Relaxed structures: Sr2TiNbO6

A uniaxial stress strained Sr2TiNbO6 along [100]. Positive strain is tensile. The atoms and the rest of the lattice relaxed, so that the only stress is the imposed one.

Sr2TiNbO6 (P4/mmm), -3% uniaxial strain along [100], relaxed in PBEsol (GPAW):
{"group": "Pmmm", "cell": {"a": 3.84, "b": 3.984, "c": 7.974}, "sites": [["Nb", "1h", 0.5, 0.5, 0.5], ["O", "1b", 0.5, 0, 0], ["O", "1d", 0.5, 0, 0.5], ["O", "1e", 0, 0.5, 0], ["O", "1g", 0, 0.5, 0.5], ["O", "2t", 0.5, 0.5, 0.2489], ["Sr", "2q", 0, 0, 0.2343], ["Ti", "1f", 0.5, 0.5, 0]]}

Sr2TiNbO6 (P4/mmm), -1.5% uniaxial strain along [100], relaxed in PBEsol (GPAW):
{"group": "Pmmm", "cell": {"a": 3.899, "b": 3.971, "c": 7.948}, "sites": [["Nb", "1h", 0.5, 0.5, 0.5], ["O", "1b", 0.5, 0, 0], ["O", "1d", 0.5, 0, 0.5], ["O", "1e", 0, 0.5, 0], ["O", "1g", 0, 0.5, 0.5], ["O", "2t", 0.5, 0.5, 0.2488], ["Sr", "2q", 0, 0, 0.2342], ["Ti", "1f", 0.5, 0.5, 0]]}

Sr2TiNbO6 (P4/mmm), +1.5% uniaxial strain along [100], relaxed in PBEsol (GPAW):
{"group": "Pmmm", "cell": {"a": 3.947, "b": 4.018, "c": 7.9}, "sites": [["Nb", "1h", 0.5, 0.5, 0.5], ["O", "1b", 0.5, 0, 0], ["O", "1d", 0.5, 0, 0.5], ["O", "1e", 0, 0.5, 0], ["O", "1g", 0, 0.5, 0.5], ["O", "2t", 0.5, 0.5, 0.2488], ["Sr", "2q", 0, 0, 0.2341], ["Ti", "1f", 0.5, 0.5, 0]]}

Sr2TiNbO6 (P4/mmm), +3% uniaxial strain along [100], relaxed in PBEsol (GPAW):
{"group": "Pmmm", "cell": {"a": 3.936, "b": 4.077, "c": 7.877}, "sites": [["Nb", "1h", 0.5, 0.5, 0.5], ["O", "1b", 0.5, 0, 0], ["O", "1d", 0.5, 0, 0.5], ["O", "1e", 0, 0.5, 0], ["O", "1g", 0, 0.5, 0.5], ["O", "2t", 0.5, 0.5, 0.2488], ["Sr", "2q", 0, 0, 0.2342], ["Ti", "1f", 0.5, 0.5, 0]]}

Sr2TiNbO6 (P4/mmm), +3% uniaxial strain along [100], other dimensions held, relaxed in PBEsol (GPAW):
{"group": "Pmmm", "cell": {"a": 3.959, "b": 4.077, "c": 7.923}, "sites": [["Nb", "1h", 0.5, 0.5, 0.5], ["O", "1b", 0.5, 0, 0], ["O", "1d", 0.5, 0, 0.5], ["O", "1e", 0, 0.5, 0], ["O", "1g", 0, 0.5, 0.5], ["O", "2t", 0.5, 0.5, 0.249], ["Sr", "2q", 0, 0, 0.2338], ["Ti", "1f", 0.5, 0.5, 0]]}
